Mg2Cd4AlGa (Amm2)

Mg2Cd4AlGa was derived from Mg3Ga (Cmcm) by replacing 66.7% of the Mg by Cd in an ordered pattern, then making a 1 + 1 superlattice of Ga and Al (001) planes (on the ordered crystal's own axes).

We optimised the atoms and lattice with plane-wave PBEsol in VASP, keeping the symmetry. For comparison we relaxed it with the machine-learned potential PET-OMAD-S.

Computing times, on virtual CPUs of a shared AMD EPYC server
Method | k-points | One run
PBEsol (VASP) | 11×11×4 | 3.7 min on 1 CPU
r2SCAN (VASP) | 11×11×4 | 4.3 min on 2 CPUs
PET-OMAD-S | n/a | under 1 s on 1 CPU
One run is the wall time to compute the 8-atom cell from scratch, at fixed geometry with those k-points, plus any analysis of its bands, orbitals and charges, which differs between methods.

The density of states is a broadened average over interpolated bands, and can be 20% or more from the value at the Fermi level itself.

The crystal is orthorhombic (Amm2). Its primitive cell in fractional coordinates:
a, b, c = 3.227, 5.721, 9.056 Å; α, β, γ = 90°, 90°, 106.38°
Mg 0.9689 0.9377 0.75
Mg 0.032 0.0641 0.25
Cd 0.629 0.2579 0.9747
Cd 0.3711 0.7421 0.026
Cd 0.3711 0.7421 0.474
Cd 0.629 0.2579 0.5253
Al 0.2418 0.4836 0.75
Ga 0.7572 0.5145 0.25

At 0 K, PET-OMAD-S finds it unstable, with imaginary vibration in a supercell of 64 atoms (down to 40i cm⁻¹).

Property | PBEsol | PET-OMAD-S
Formation energy (eV/atom) | −0.016 | −0.029
Volume per atom (Å³) | 20.05 | 20.08
Bulk modulus (GPa) | n/a | 53
Density of states within 0.4 eV of E_F (states/eV per atom) | 0.32 | n/a

It has no band gap in PBEsol.